Relaxed structures: CrPd5P

One point defect at a time was put into CrPd5P: P vacancy; P-on-Cr antisite. The perfect cell has 28 atoms. Its lattice was held, and the atoms relaxed.

CrPd5P (P4/mmm), spin-polarized, relaxed in r2SCAN (our DFT code):
{"group": "P4/mmm", "cell": {"a": 3.896, "c": 6.862}, "sites": [["Cr", "1a", 0, 0, 0], ["P", "1d", 0.5, 0.5, 0.5], ["Pd", "1c", 0.5, 0.5, 0], ["Pd", "4i", 0, 0.5, 0.2945]]}

CrPd5P (P4/mmm), spin-polarized, relaxed in vdW-DF2 (VASP):
{"group": "P4/mmm", "cell": {"a": 4.045, "c": 7.129}, "sites": [["Cr", "1a", 0, 0, 0], ["P", "1d", 0.5, 0.5, 0.5], ["Pd", "1c", 0.5, 0.5, 0], ["Pd", "4i", 0, 0.5, 0.2917]]}

CrPd5P (P4/mmm), spin-polarized, relaxed in r2SCAN+rVV10 (our DFT code):
{"group": "P4/mmm", "cell": {"a": 3.882, "c": 6.828}, "sites": [["Cr", "1a", 0, 0, 0], ["P", "1d", 0.5, 0.5, 0.5], ["Pd", "1c", 0.5, 0.5, 0], ["Pd", "4i", 0, 0.5, 0.2939]]}

A neutral P vacancy in CrPd5P (P4/mmm), 28-atom cell, spin-polarized, relaxed in r2SCAN (our DFT code):
{"group": "I4/mmm", "cell": {"a": 7.793, "c": 13.725}, "sites": [["Cr", "8f", 0.25, 0.25, 0.25], ["P", "2a", 0, 0, 0], ["P", "4c", 0, 0.5, 0], ["Pd", "4d", 0, 0.5, 0.25], ["Pd", "4e", 0, 0, 0.2522], ["Pd", "16n", 0, 0.2484, 0.3973], ["Pd", "16n", 0, 0.2497, 0.1028]]}

A neutral P vacancy in CrPd5P (P4/mmm), 28-atom cell, spin-polarized, relaxed in PBEsol (VASP):
{"group": "I4/mmm", "cell": {"a": 7.745, "c": 13.5}, "sites": [["Cr", "8f", 0.25, 0.25, 0.25], ["P", "2a", 0, 0, 0], ["P", "4c", 0, 0.5, 0], ["Pd", "4d", 0, 0.5, 0.25], ["Pd", "4e", 0, 0, 0.2519], ["Pd", "16n", 0, 0.2485, 0.396], ["Pd", "16n", 0, 0.2499, 0.1043]]}

A neutral P vacancy in CrPd5P (P4/mmm), 28-atom cell, spin-polarized, relaxed in vdW-DF2 (VASP):
{"group": "I4/mmm", "cell": {"a": 8.09, "c": 14.258}, "sites": [["Cr", "8f", 0.25, 0.25, 0.25], ["P", "2a", 0, 0, 0], ["P", "4c", 0, 0.5, 0], ["Pd", "4d", 0, 0.5, 0.25], ["Pd", "4e", 0, 0, 0.2527], ["Pd", "16n", 0, 0.2487, 0.3962], ["Pd", "16n", 0, 0.2496, 0.1043]]}

A neutral P vacancy in CrPd5P (P4/mmm), 28-atom cell, spin-polarized, relaxed in LDA (our DFT code):
{"group": "I4/mmm", "cell": {"a": 7.676, "c": 13.362}, "sites": [["Cr", "8f", 0.25, 0.25, 0.25], ["P", "2a", 0, 0, 0], ["P", "4c", 0, 0.5, 0], ["Pd", "4d", 0, 0.5, 0.25], ["Pd", "4e", 0, 0, 0.2519], ["Pd", "16n", 0, 0.2483, 0.3954], ["Pd", "16n", 0, 0.2499, 0.105]]}

A neutral P vacancy in CrPd5P (P4/mmm), 28-atom cell, spin-polarized, relaxed in r2SCAN+rVV10 (our DFT code):
{"group": "I4/mmm", "cell": {"a": 7.764, "c": 13.656}, "sites": [["Cr", "8f", 0.25, 0.25, 0.25], ["P", "2a", 0, 0, 0], ["P", "4c", 0, 0.5, 0], ["Pd", "4d", 0, 0.5, 0.25], ["Pd", "4e", 0, 0, 0.252], ["Pd", "16n", 0, 0.248, 0.3972], ["Pd", "16n", 0, 0.2498, 0.1032]]}

A neutral P-on-Cr antisite in CrPd5P (P4/mmm), 28-atom cell, spin-polarized, relaxed in r2SCAN (our DFT code):
{"group": "I4/mmm", "cell": {"a": 7.793, "c": 13.725}, "sites": [["Cr", "2b", 0, 0, 0.5], ["Cr", "4c", 0, 0.5, 0], ["P", "2a", 0, 0, 0], ["P", "8f", 0.25, 0.25, 0.25], ["Pd", "8h", 0.2356, 0.2356, 0], ["Pd", "16n", 0, 0.2498, 0.1509], ["Pd", "16n", 0, 0.2499, 0.3561]]}

A neutral P-on-Cr antisite in CrPd5P (P4/mmm), 28-atom cell, spin-polarized, relaxed in PBEsol (VASP):
{"group": "I4/mmm", "cell": {"a": 7.745, "c": 13.5}, "sites": [["Cr", "2b", 0, 0, 0.5], ["Cr", "4c", 0, 0.5, 0], ["P", "2a", 0, 0, 0], ["P", "8f", 0.25, 0.25, 0.25], ["Pd", "8h", 0.2424, 0.2424, 0], ["Pd", "16n", 0, 0.2499, 0.148], ["Pd", "16n", 0, 0.2501, 0.3559]]}

A neutral P-on-Cr antisite in CrPd5P (P4/mmm), 28-atom cell, spin-polarized, relaxed in vdW-DF2 (VASP):
{"group": "I4/mmm", "cell": {"a": 8.09, "c": 14.258}, "sites": [["Cr", "2b", 0, 0, 0.5], ["Cr", "4c", 0, 0.5, 0], ["P", "2a", 0, 0, 0], ["P", "8f", 0.25, 0.25, 0.25], ["Pd", "8h", 0.2355, 0.2355, 0], ["Pd", "16n", 0, 0.2492, 0.3593], ["Pd", "16n", 0, 0.2521, 0.1518]]}

A neutral P-on-Cr antisite in CrPd5P (P4/mmm), 28-atom cell, spin-polarized, relaxed in LDA (our DFT code):
{"group": "I4/mmm", "cell": {"a": 7.676, "c": 13.362}, "sites": [["Cr", "2b", 0, 0, 0.5], ["Cr", "4c", 0, 0.5, 0], ["P", "2a", 0, 0, 0], ["P", "8f", 0.25, 0.25, 0.25], ["Pd", "8h", 0.2448, 0.2448, 0], ["Pd", "16n", 0, 0.2501, 0.356], ["Pd", "16n", 0, 0.2501, 0.1469]]}

A neutral P-on-Cr antisite in CrPd5P (P4/mmm), 28-atom cell, spin-polarized, relaxed in r2SCAN+rVV10 (our DFT code):
{"group": "I4/mmm", "cell": {"a": 7.764, "c": 13.656}, "sites": [["Cr", "2b", 0, 0, 0.5], ["Cr", "4c", 0, 0.5, 0], ["P", "2a", 0, 0, 0], ["P", "8f", 0.25, 0.25, 0.25], ["Pd", "8h", 0.2375, 0.2375, 0], ["Pd", "16n", 0, 0.2497, 0.15], ["Pd", "16n", 0, 0.25, 0.3559]]}
